Relaxed structures: WMoS3Se

The amount of Bi in WMoS3Se was varied, by putting it in place of one Se atom (next to 3 W) in cells of 36 and 24 atoms. In each cell the atoms and the lattice relaxed.

Bi substituting for Se (next to 3 W) in WMoS3Se (P3m1), 16.7% Bi, relaxed in PBE+D3(BJ) (GPAW):
{"group": "P31m", "cell": {"a": 5.505, "c": 24.836}, "sites": [["Bi", "1a", 0, 0, 0.2933], ["Mo", "1a", 0, 0, 0.6335], ["Mo", "2b", "1/3", "2/3", 0.6335], ["Mo", "3c", 0, 0.3333, 0.8738], ["S", "1a", 0, 0, 0.4456], ["S", "1a", 0, 0, 0.8111], ["S", "1a", 0, 0, 0.9364], ["S", "2b", "1/3", "2/3", 0.4462], ["S", "2b", "1/3", "2/3", 0.8111], ["S", "2b", "1/3", "2/3", 0.9364], ["S", "3c", 0, 0.3328, 0.0532], ["S", "3c", 0, 0.3334, 0.6955], ["S", "3c", 0, 0.3351, 0.1795], ["Se", "2b", "1/3", "2/3", 0.3132], ["Se", "3c", 0, 0.3332, 0.5642], ["W", "1a", 0, 0, 0.1166], ["W", "2b", "1/3", "2/3", 0.1162], ["W", "3c", 0, 0.333, 0.3839]]}

Bi substituting for Se (next to 3 W) in WMoS3Se (P3m1), 25% Bi, spin-polarized, relaxed in PBE+D3(BJ) (GPAW):
24
Lattice="0 2.7558 1.5911 0 -2.7558 1.5911 49.7393 0 0" pbc="T T T"
W 2.72 0 0
Bi 7.42 0 0
S 11.255 0 0
Mo 15.957 0 0
S 20.379 0 0
S 23.488 0 0
W 27.955 0 0
Se 32.482 0 0
S 35.768 0 0
Mo 40.45 0 0
S 44.881 0 0
S 47.991 0 0
S 1.154 -0.919 1.591
S 4.288 -0.919 1.591
W 9.736 -0.919 1.591
Se 14.236 -0.919 1.591
S 17.497 -0.919 1.591
Mo 21.935 -0.919 1.591
S 26.388 -0.919 1.591
S 29.519 -0.919 1.591
W 34.214 -0.919 1.591
Se 38.729 -0.919 1.591
S 41.991 -0.919 1.591
Mo 46.438 -0.919 1.591
